Relaxed structures: In2O3

In In2O3, one In atom in 16 was replaced by Ge, Mo or Sn. All runs used one cell of 40 atoms, in which the atoms and the lattice relaxed.

Ge substituting for In in In2O3 (R-3c), 1 in 16, relaxed in r2SCAN:
{"group": "R3", "cell": {"a": 10.981, "c": 14.518}, "sites": [["Ge", "3a", 0, 0, 0.3493], ["In", "3a", 0, 0, 0.1389], ["In", "3a", 0, 0, 0.6427], ["In", "3a", 0, 0, 0.8571], ["In", "9b", 0.001, 0.4999, 0.357], ["In", "9b", 0.0028, 0.4997, 0.8602], ["In", "9b", 0.0055, 0.5023, 0.1413], ["In", "9b", 0.1671, 0.8314, 0.9767], ["O", "9b", 0.0012, 0.1389, 0.256], ["O", "9b", 0.0018, 0.6488, 0.2484], ["O", "9b", 0.0027, 0.3559, 0.7526], ["O", "9b", 0.0173, 0.1855, 0.5841], ["O", "9b", 0.0198, 0.8295, 0.0852], ["O", "9b", 0.1516, 0.1481, 0.7495], ["O", "9b", 0.1598, 0.1469, 0.4092], ["O", "9b", 0.1647, 0.4808, 0.5839]]}

Ge substituting for In in In2O3 (R-3c), 1 in 16, relaxed in PBEsol:
{"group": "R3", "cell": {"a": 10.989, "c": 14.504}, "sites": [["Ge", "3a", 0, 0, 0.3494], ["In", "3a", 0, 0, 0.1385], ["In", "3a", 0, 0, 0.6425], ["In", "3a", 0, 0, 0.8576], ["In", "9b", 0.001, 0.5, 0.3574], ["In", "9b", 0.0026, 0.4997, 0.8604], ["In", "9b", 0.0054, 0.5022, 0.141], ["In", "9b", 0.1671, 0.8316, 0.9763], ["O", "9b", 0.001, 0.1388, 0.2557], ["O", "9b", 0.0017, 0.6484, 0.2485], ["O", "9b", 0.0027, 0.3562, 0.7525], ["O", "9b", 0.0176, 0.1858, 0.5841], ["O", "9b", 0.0201, 0.8297, 0.0851], ["O", "9b", 0.1511, 0.1478, 0.7497], ["O", "9b", 0.161, 0.1474, 0.4095], ["O", "9b", 0.1647, 0.4803, 0.5838]]}

Ge substituting for In in In2O3 (R-3c), 1 in 16, relaxed in r2SCAN+rVV10:
{"group": "R3", "cell": {"a": 10.96, "c": 14.444}, "sites": [["Ge", "3a", 0, 0, 0.3496], ["In", "3a", 0, 0, 0.1385], ["In", "3a", 0, 0, 0.6423], ["In", "3a", 0, 0, 0.8574], ["In", "9b", 0.001, 0.5, 0.3573], ["In", "9b", 0.0025, 0.4995, 0.8603], ["In", "9b", 0.0055, 0.5024, 0.1409], ["In", "9b", 0.1673, 0.8316, 0.9762], ["O", "9b", 0.0015, 0.139, 0.2561], ["O", "9b", 0.0017, 0.6487, 0.2485], ["O", "9b", 0.0027, 0.356, 0.7525], ["O", "9b", 0.0176, 0.1857, 0.5841], ["O", "9b", 0.02, 0.8296, 0.0851], ["O", "9b", 0.1514, 0.1479, 0.7495], ["O", "9b", 0.1601, 0.1467, 0.4097], ["O", "9b", 0.1647, 0.4806, 0.5838]]}

Mo substituting for In in In2O3 (R-3c), 1 in 16, spin-polarized, relaxed in r2SCAN:
{"group": "R3", "cell": {"a": 11.009, "c": 14.535}, "sites": [["In", "3a", 0, 0, 0.1413], ["In", "3a", 0, 0, 0.6421], ["In", "3a", 0, 0, 0.8566], ["In", "9b", 0.0005, 0.5004, 0.3569], ["In", "9b", 0.0017, 0.5006, 0.1421], ["In", "9b", 0.1665, 0.3334, 0.9767], ["In", "9b", 0.1669, 0.8324, 0.1906], ["Mo", "3a", 0, 0, 0.3502], ["O", "9b", 0.0017, 0.3531, 0.751], ["O", "9b", 0.002, 0.1477, 0.2523], ["O", "9b", 0.0182, 0.8324, 0.0843], ["O", "9b", 0.0184, 0.6847, 0.5832], ["O", "9b", 0.0186, 0.1857, 0.5838], ["O", "9b", 0.1492, 0.148, 0.7496], ["O", "9b", 0.1665, 0.4816, 0.5834], ["O", "9b", 0.1715, 0.6847, 0.0826]]}

Mo substituting for In in In2O3 (R-3c), 1 in 16, spin-polarized, relaxed in PBEsol:
{"group": "R3", "cell": {"a": 11.029, "c": 14.513}, "sites": [["In", "3a", 0, 0, 0.1385], ["In", "3a", 0, 0, 0.6417], ["In", "3a", 0, 0, 0.8568], ["In", "9b", 0, 0.4996, 0.8586], ["In", "9b", 0.0008, 0.5002, 0.6424], ["In", "9b", 0.0012, 0.5005, 0.3575], ["In", "9b", 0.0021, 0.5005, 0.1417], ["Mo", "3a", 0, 0, 0.3504], ["O", "9b", 0.0005, 0.6486, 0.2495], ["O", "9b", 0.0011, 0.1437, 0.2537], ["O", "9b", 0.0019, 0.3548, 0.7513], ["O", "9b", 0.0186, 0.1861, 0.5838], ["O", "9b", 0.0192, 0.8312, 0.0847], ["O", "9b", 0.1495, 0.1476, 0.7496], ["O", "9b", 0.1669, 0.4809, 0.5837], ["O", "9b", 0.1714, 0.1552, 0.4144]]}

Mo substituting for In in In2O3 (R-3c), 1 in 16, spin-polarized, relaxed in r2SCAN+rVV10:
{"group": "R3", "cell": {"a": 10.99, "c": 14.457}, "sites": [["In", "3a", 0, 0, 0.1411], ["In", "3a", 0, 0, 0.6416], ["In", "3a", 0, 0, 0.8569], ["In", "9b", 0, 0.4998, 0.6431], ["In", "9b", 0.0005, 0.5004, 0.3573], ["In", "9b", 0.0016, 0.5006, 0.1418], ["In", "9b", 0.1669, 0.8323, 0.191], ["Mo", "3a", 0, 0, 0.3506], ["O", "9b", 0.0017, 0.3532, 0.751], ["O", "9b", 0.0021, 0.1477, 0.2524], ["O", "9b", 0.0183, 0.8324, 0.0843], ["O", "9b", 0.0186, 0.6848, 0.5832], ["O", "9b", 0.0188, 0.1859, 0.5838], ["O", "9b", 0.149, 0.1478, 0.7495], ["O", "9b", 0.1665, 0.4815, 0.5834], ["O", "9b", 0.1715, 0.6849, 0.0827]]}

Sn substituting for In in In2O3 (R-3c), 1 in 16, relaxed in r2SCAN:
{"group": "R3", "cell": {"a": 11.041, "c": 14.581}, "sites": [["In", "3a", 0, 0, 0.1378], ["In", "3a", 0, 0, 0.6426], ["In", "3a", 0, 0, 0.8564], ["In", "9b", 0.0005, 0.4998, 0.8582], ["In", "9b", 0.0006, 0.4994, 0.143], ["In", "9b", 0.0016, 0.5004, 0.3574], ["In", "9b", 0.0024, 0.5017, 0.6426], ["O", "9b", 0.001, 0.6487, 0.2494], ["O", "9b", 0.0013, 0.3542, 0.7512], ["O", "9b", 0.0178, 0.1853, 0.5836], ["O", "9b", 0.0188, 0.8309, 0.0844], ["O", "9b", 0.1446, 0.0008, 0.2527], ["O", "9b", 0.1494, 0.1478, 0.7498], ["O", "9b", 0.1674, 0.4816, 0.584], ["O", "9b", 0.1736, 0.6825, 0.0809], ["Sn", "3a", 0, 0, 0.3522]]}

Sn substituting for In in In2O3 (R-3c), 1 in 16, relaxed in PBEsol:
{"group": "R3", "cell": {"a": 11.049, "c": 14.56}, "sites": [["In", "3a", 0, 0, 0.1374], ["In", "3a", 0, 0, 0.6423], ["In", "3a", 0, 0, 0.8568], ["In", "9b", 0.0005, 0.4992, 0.1427], ["In", "9b", 0.0005, 0.5, 0.8586], ["In", "9b", 0.0016, 0.5004, 0.3577], ["In", "9b", 0.0025, 0.5017, 0.6423], ["O", "9b", 0.0009, 0.6482, 0.2494], ["O", "9b", 0.0012, 0.3546, 0.7511], ["O", "9b", 0.0181, 0.1857, 0.5835], ["O", "9b", 0.0191, 0.8309, 0.0844], ["O", "9b", 0.1446, 0.001, 0.2523], ["O", "9b", 0.149, 0.1474, 0.7498], ["O", "9b", 0.1674, 0.4813, 0.584], ["O", "9b", 0.1731, 0.6829, 0.081], ["Sn", "3a", 0, 0, 0.3526]]}

Sn substituting for In in In2O3 (R-3c), 1 in 16, relaxed in r2SCAN+rVV10:
{"group": "R3", "cell": {"a": 11.02, "c": 14.503}, "sites": [["In", "3a", 0, 0, 0.1373], ["In", "3a", 0, 0, 0.6422], ["In", "3a", 0, 0, 0.8567], ["In", "9b", 0.0005, 0.4998, 0.8585], ["In", "9b", 0.0006, 0.4994, 0.1427], ["In", "9b", 0.0016, 0.5005, 0.3577], ["In", "9b", 0.0024, 0.5016, 0.6422], ["O", "9b", 0.001, 0.6485, 0.2494], ["O", "9b", 0.0012, 0.3543, 0.7511], ["O", "9b", 0.018, 0.1855, 0.5836], ["O", "9b", 0.0189, 0.8308, 0.0844], ["O", "9b", 0.1445, 0.0008, 0.2525], ["O", "9b", 0.1492, 0.1476, 0.7498], ["O", "9b", 0.1674, 0.4815, 0.584], ["O", "9b", 0.1736, 0.6828, 0.081], ["Sn", "3a", 0, 0, 0.3525]]}
